Trigonal SrGa2AsPO7 from first principles

This crystal was derived from CaGa2As2O7 (R32) by replacing 50% of the As by P in an ordered pattern, then replacing Ca by Sr.

We optimised the atoms and lattice with plane-wave HSE06 in VASP, keeping the symmetry. We then ran the hybrid sX-LDA (VASP) on the result. For comparison we relaxed it with r2SCAN (VASP) and the machine-learned potential SevenNet-0+D3(BJ).

Computing times, on virtual CPUs of a shared Intel Xeon server
Method | k-points | One run
HSE06 (VASP) | 3×3×3 | 7.5 min on 16 CPUs
r2SCAN (VASP) | 6×6×6 | 3.9 min on 6 CPUs
sX-LDA (VASP) | 3×3×3 | 4.3 min on 16 CPUs
HSE06+BSE (VASP) | 5×5×5 | 26 min on 16 CPUs
SevenNet-0+D3(BJ) | n/a | under 1 s on 1 CPU
One run is the wall time to compute the 12-atom cell from scratch, at fixed geometry with those k-points, plus any analysis of its bands, orbitals and charges, which differs between methods. Semilocal runs correct the energies, forces and stresses of HSE06 (VASP) for a coarse k-mesh, and a single run's time leaves them out. The time of a method with +BSE in its name includes its semilocal bands and screening, but not the run whose gap it borrows.

The formation energy's elemental references include orthorhombic P. sX-LDA is the LDA with full exact exchange under Thomas-Fermi (exponential) screening. This is VASP's form of it, with one range for all crystals, so its errors needn't be those of other published forms. sX-LDA typically makes a semiconductor's gap 0.5 eV too narrow. The HSE06 k-mesh is coarse, which can put its gap about 0.05 eV off.

The crystal is trigonal (R3). Its primitive cell in extended XYZ format, in Å:
12
Lattice="-5.1999 0 0 2.5999 -4.5032 0 2.5999 1.5011 8.2118" pbc="T T T"
O -2.6 -1.501 4.074
O 2.152 -3.139 6.615
O -0.958 -1.07 6.615
O 1.406 -0.294 6.615
O 1.518 -2.817 1.586
O -3.198 0.093 1.586
O -0.92 -1.78 1.586
Sr 0 -3.002 8.21
Ga -2.6 -1.501 2.317
Ga 2.6 -1.501 5.817
P 0 0 5.85
As 0 -3.002 2.507

Sr has 6 O at 2.56 to 2.68 Å; Ga has 4 O at 1.74 to 1.88 Å; As has 3 O at 1.79 Å.

Band gap (eV): HSE06 gives 5.02, r2SCAN gives 4.05, sX-LDA gives 4.52
Formation energy (eV/atom): HSE06 gives −2.059, r2SCAN gives −2.137, SevenNet-0+D3(BJ) gives −1.983
Volume per atom (Å³): HSE06 gives 16.02, r2SCAN gives 15.97, SevenNet-0+D3(BJ) gives 15.92
Harmonic-mean electron mass (m_e): r2SCAN gives 2.150

In HSE06 the gap is direct. Excitons were added by the Bethe-Salpeter equation (HSE06+BSE, in VASP), on PBEsol bands moved rigidly to the gap of HSE06. In tests, such excitons' binding energies lay up to 35% above those of published calculations. The ions are held still. In a polar crystal their screening weakens the real binding, at times severalfold if it is well under 1 eV. The equation's k-mesh and limited bands can put its refractive index 5% off, or 10% near the absorption edge. HSE06's gap is often 1 to 3 eV too narrow in a wide-gap crystal, and about 1 eV in a thin film, which puts the excitons too low by as much, and an index up to 15% too high. In HSE06+BSE, the lowest direct exciton's binding energy is 1.03 eV, the lowest bright exciton's energy is 4.06 eV and the mean refractive index at 589 nm is 1.88. The binding energy counts from the smallest direct gap, and that exciton is bright.

At 0 K, SevenNet-0+D3(BJ) finds it unstable, with imaginary vibration at the zone centre (down to 56i cm⁻¹).